CuRh2P2I2 (F-43m)

The starting structure is that of CuRh2Se4 (Fd-3m), with Se replaced by equal parts of P and I in one ordered arrangement.

How was it computed?
PBE: plane-wave DFT (VASP), gave the structure
MACE-MPA-0: machine-learned potential, relaxed for itself

Computing times, on virtual CPUs of a shared server
Method | k-points | One run
PBE (VASP) | 5×5×5 | not given
r2SCAN (GPAW) | 5×5×5 | 18 min on 8 CPUs
MACE-MPA-0 | n/a | under 1 s on 1 CPU
One run is the wall time to compute the 14-atom cell from scratch, at fixed geometry with those k-points, plus any analysis of its bands, orbitals and charges, which differs between methods.

A machine-learned potential finds that this structure, once disturbed, distorts and gains at least 24 meV per atom. The density of states is a broadened average over interpolated bands, and can be 20% or more from the value at the Fermi level itself. The orbitals' densities at the program's own Fermi level add up to more than the PBE density of states. Two such values in three are over 10% too low, and some by half. The formation energy's elemental references include the I2 molecule and orthorhombic P.

Where are the atoms?
The crystal is cubic (F-43m). Its primitive cell in fractional coordinates:
a, b, c = 7.645, 7.645, 7.645 Å; α, β, γ = 60°, 60°, 60°
P 0.1777 0.6074 0.6074
P 0.6074 0.6074 0.6074
P 0.6074 0.6074 0.1777
P 0.6074 0.1777 0.6074
Cu 0.75 0.75 0.75
Cu 0 0 0
Rh 0.8271 0.391 0.391
Rh 0.391 0.8271 0.391
Rh 0.391 0.391 0.8271
Rh 0.391 0.391 0.391
I 0.1319 0.1319 0.1319
I 0.1319 0.6042 0.1319
I 0.6042 0.1319 0.1319
I 0.1319 0.1319 0.6042

What is known of its stability?
At 0 K, MACE-MPA-0 finds no imaginary vibration at the zone centre.

What does the calculation predict?
Property | PBE | MACE-MPA-0
Formation energy (eV/atom) | −0.166 | −0.259
Volume per atom (Å³) | 22.57 | 22.09
Bulk modulus (GPa) | n/a | 51
Density of states within 0.4 eV of E_F (states/eV per atom) | 0.55 | n/a

It has no band gap in PBE.